Relaxed structures: Bi4S3Te3

Sheets with different numbers of (100) layers were taken from layered Bi4S3Te3, stacked as in the bulk. Indices refer to the conventional cell of the ordered crystal (C2/m). Each sheet stands free in vacuum, and its atoms and in-plane lattice relaxed.

A sheet of Bi4S3Te3 (C2/m), 1 layer, relaxed in PBE+D3(BJ):
10
Lattice="7.2432 0 0 0 4.1822 0 0 0 20.2589" pbc="T T F"
Te 1.254 2.091 6.456
S 4.814 0 6.716
Bi 5.931 2.091 8.11
Bi 2.549 0 8.244
Te 0 0 10.129
S 3.622 2.091 10.129
Bi 4.694 0 12.015
Bi 1.312 2.091 12.149
S 2.429 0 13.543
Te 5.99 2.091 13.803

A sheet of Bi4S3Te3 (C2/m), 2 layers, relaxed in PBE+D3(BJ):
20
Lattice="7.2558 0.0001 0 0 4.1909 0 0 0 29.9792" pbc="T T F"
Te 1.255 2.096 6.437
S 4.843 0 6.719
Bi 5.951 2.096 8.112
Bi 2.555 0 8.215
Te 0.026 0 10.135
S 3.629 2.096 10.087
Bi 4.687 0 11.952
Bi 1.323 2.096 12.161
S 2.461 0 13.545
Te 5.971 2.096 13.75
Te 0.217 0 16.229
S 3.727 2.095 16.434
Bi 4.865 0 17.818
Bi 1.502 2.095 18.027
Te 6.163 2.095 19.844
S 2.56 0 19.893
Bi 3.633 2.095 21.764
Bi 0.237 0 21.867
S 1.345 2.095 23.26
Te 4.933 0 23.542
